Relaxed structures: Mg2InAl3O8

One point defect at a time was put into Mg2InAl3O8: Al vacancy (4-fold site); Al vacancy (6-fold site). The perfect cell has 28 atoms. Its lattice was held, and the atoms relaxed.

A neutral Al vacancy (4-fold site) in Mg2InAl3O8 (C2/m), 28-atom cell, spin-polarized, relaxed in r2SCAN (VASP):
27
Lattice="0 -5.7711 0 -5.0455 2.8856 0.0186 -3.2767 0 -9.665" pbc="T T T"
In -3.273 -2.886 -9.652
O -6.542 0 -8.639
O -4.205 -4.297 -8.38
O -6.639 -2.886 -8.404
O -4.205 -1.474 -8.38
Al -3.31 0 -7.753
Al -5.094 -2.886 -7.338
O -5.623 -1.568 -6.12
O -5.623 1.568 -6.12
O -3.79 -2.886 -6.049
O -3.339 0 -5.978
In -6.646 -2.886 -4.82
Mg -4.175 -1.411 -4.738
Mg -4.175 1.411 -4.738
O -4.951 -2.886 -3.565
O -2.54 -4.362 -3.508
O -2.54 -1.409 -3.508
O -4.942 0 -3.488
Al -1.629 -2.886 -2.969
Al -3.304 0 -2.395
Al -5.03 -2.886 -1.825
O -4.107 -1.402 -1.294
O -1.705 0 -1.303
O -4.107 1.402 -1.294
O -1.703 -2.886 -1.194
Mg -2.497 -4.315 -0.033
Mg -2.497 -1.456 -0.033

A neutral Al vacancy (4-fold site) in Mg2InAl3O8 (C2/m), 28-atom cell, spin-polarized, relaxed in PBEsol (VASP):
27
Lattice="0 -5.788 0 -5.0533 2.894 0.0169 -3.2851 0 -9.6923" pbc="T T T"
In -8.293 0 -9.643
O -6.548 0 -8.594
O -4.222 -4.308 -8.402
O -6.664 -2.894 -8.43
O -4.222 -1.481 -8.402
Al -3.336 0 -7.777
Al -5.099 -2.894 -7.37
O -3.774 -2.894 -6.08
O -5.634 -1.592 -6.142
O -5.634 1.592 -6.142
O -3.368 0 -5.993
In -6.669 -2.894 -4.834
Mg -4.188 -1.422 -4.745
Mg -4.188 1.422 -4.745
O -4.966 -2.894 -3.595
O -2.542 -4.372 -3.527
O -2.542 -1.416 -3.527
O -4.948 0 -3.508
Al -1.623 -2.894 -2.96
Al -3.322 0 -2.399
Al -5.039 -2.894 -1.843
O -4.113 -1.415 -1.32
O -1.712 0 -1.317
O -4.113 1.415 -1.32
O -1.685 -2.894 -1.178
Mg -2.503 -4.348 -0.04
Mg -2.503 -1.44 -0.04

A neutral Al vacancy (6-fold site) in Mg2InAl3O8 (C2/m), 28-atom cell, spin-polarized, relaxed in r2SCAN (VASP):
{"group": "C2/m", "cell": {"a": 10.091, "b": 5.771, "c": 10.205, "beta": 108.52}, "sites": [["Al", "2c", 0, 0, 0.5], ["Al", "4i", 0.172, 0, 0.0491], ["Al", "4i", 0.1875, 0.5, 0.5559], ["In", "4i", 0.2406, 0.5, 0.2425], ["Mg", "8j", 0.0018, 0.2491, 0.7493], ["O", "4i", 0.1157, 0.5, 0.372], ["O", "4i", 0.1208, 0, 0.8698], ["O", "4i", 0.1212, 0, 0.3852], ["O", "4i", 0.1416, 0.5, 0.8633], ["O", "8j", 0.1135, 0.2382, 0.1212], ["O", "8j", 0.1181, 0.2423, 0.615]]}

A neutral Al vacancy (6-fold site) in Mg2InAl3O8 (C2/m), 28-atom cell, spin-polarized, relaxed in PBEsol (VASP):
{"group": "C2/m", "cell": {"a": 10.107, "b": 5.788, "c": 10.234, "beta": 108.53}, "sites": [["Al", "2c", 0, 0, 0.5], ["Al", "4i", 0.1769, 0, 0.052], ["Al", "4i", 0.1886, 0.5, 0.5571], ["In", "4i", 0.2384, 0.5, 0.2415], ["Mg", "8j", 0.0066, 0.2525, 0.7524], ["O", "4i", 0.1149, 0.5, 0.3727], ["O", "4i", 0.12, 0, 0.3833], ["O", "4i", 0.1232, 0, 0.871], ["O", "4i", 0.1415, 0.5, 0.8602], ["O", "8j", 0.1118, 0.2372, 0.1218], ["O", "8j", 0.1189, 0.2395, 0.6137]]}
